Relaxed structures: ZrNi2Ge

In ZrNi2Ge, every Zr atom was replaced by Ti, Sr or Hf. Each began in the structure of ZrNi2Ge, and the atoms and the lattice relaxed within its symmetry.

ZrNi2Ge (P63/mmc), relaxed in LDA (VASP):
{"group": "P6_3/mmc", "cell": {"a": 3.992, "c": 7.959}, "sites": [["Ge", "2a", 0, 0, 0], ["Ni", "4f", "1/3", "2/3", 0.5855], ["Zr", "2c", "1/3", "2/3", 0.25]]}

ZrNi2Ge (P63/mmc), relaxed in GAM (VASP):
{"group": "P6_3/mmc", "cell": {"a": 4.082, "c": 8.019}, "sites": [["Ge", "2a", 0, 0, 0], ["Ni", "4f", "1/3", "2/3", 0.582], ["Zr", "2c", "1/3", "2/3", 0.25]]}

TiNi2Ge (P63/mmc), relaxed in PBEsol (our DFT code):
{"group": "P6_3/mmc", "cell": {"a": 3.938, "c": 7.604}, "sites": [["Ge", "2a", 0, 0, 0], ["Ni", "4f", "1/3", "2/3", 0.587], ["Ti", "2c", "1/3", "2/3", 0.25]]}

TiNi2Ge (P63/mmc), relaxed in LDA (VASP):
{"group": "P6_3/mmc", "cell": {"a": 3.91, "c": 7.532}, "sites": [["Ge", "2a", 0, 0, 0], ["Ni", "4f", "1/3", "2/3", 0.5873], ["Ti", "2c", "1/3", "2/3", 0.25]]}

TiNi2Ge (P63/mmc), relaxed in GAM (VASP):
{"group": "P6_3/mmc", "cell": {"a": 4.005, "c": 7.561}, "sites": [["Ge", "2a", 0, 0, 0], ["Ni", "4f", "1/3", "2/3", 0.5843], ["Ti", "2c", "1/3", "2/3", 0.25]]}

SrNi2Ge (P63/mmc), relaxed in LDA (VASP):
{"group": "P6_3/mmc", "cell": {"a": 4.045, "c": 10.216}, "sites": [["Ge", "2a", 0, 0, 0], ["Ni", "4f", "1/3", "2/3", 0.534], ["Sr", "2c", "1/3", "2/3", 0.25]]}

SrNi2Ge (P63/mmc), relaxed in GAM (VASP):
{"group": "P6_3/mmc", "cell": {"a": 4.17, "c": 10.534}, "sites": [["Ge", "2a", 0, 0, 0], ["Ni", "4f", "1/3", "2/3", 0.5354], ["Sr", "2c", "1/3", "2/3", 0.25]]}

HfNi2Ge (P63/mmc), relaxed in PBEsol (our DFT code):
{"group": "P6_3/mmc", "cell": {"a": 4.004, "c": 7.973}, "sites": [["Ge", "2a", 0, 0, 0], ["Hf", "2c", "1/3", "2/3", 0.25], ["Ni", "4f", "1/3", "2/3", 0.5861]]}

HfNi2Ge (P63/mmc), relaxed in LDA (VASP):
{"group": "P6_3/mmc", "cell": {"a": 3.974, "c": 7.887}, "sites": [["Ge", "2a", 0, 0, 0], ["Hf", "2c", "1/3", "2/3", 0.25], ["Ni", "4f", "1/3", "2/3", 0.5866]]}

HfNi2Ge (P63/mmc), relaxed in GAM (VASP):
{"group": "P6_3/mmc", "cell": {"a": 4.06, "c": 7.951}, "sites": [["Ge", "2a", 0, 0, 0], ["Hf", "2c", "1/3", "2/3", 0.25], ["Ni", "4f", "1/3", "2/3", 0.5828]]}

TiNi2Ge (P63/mmc), held on the lattice of ZrNi2Ge, relaxed in r2SCAN (our DFT code):
{"group": "P6_3/mmc", "cell": {"a": 4.03, "c": 8.1}, "sites": [["Ge", "2a", 0, 0, 0], ["Ni", "4f", "1/3", "2/3", 0.5877], ["Ti", "2c", "1/3", "2/3", 0.25]]}

TiNi2Ge (P63/mmc), held on the lattice of ZrNi2Ge, relaxed in PBEsol (our DFT code):
{"group": "P6_3/mmc", "cell": {"a": 4.018, "c": 8.023}, "sites": [["Ge", "2a", 0, 0, 0], ["Ni", "4f", "1/3", "2/3", 0.5876], ["Ti", "2c", "1/3", "2/3", 0.25]]}

TiNi2Ge (P63/mmc), held on the lattice of ZrNi2Ge, relaxed in LDA (VASP):
{"group": "P6_3/mmc", "cell": {"a": 3.992, "c": 7.959}, "sites": [["Ge", "2a", 0, 0, 0], ["Ni", "4f", "1/3", "2/3", 0.588], ["Ti", "2c", "1/3", "2/3", 0.25]]}

TiNi2Ge (P63/mmc), held on the lattice of ZrNi2Ge, relaxed in GAM (VASP):
{"group": "P6_3/mmc", "cell": {"a": 4.082, "c": 8.019}, "sites": [["Ge", "2a", 0, 0, 0], ["Ni", "4f", "1/3", "2/3", 0.5834], ["Ti", "2c", "1/3", "2/3", 0.25]]}
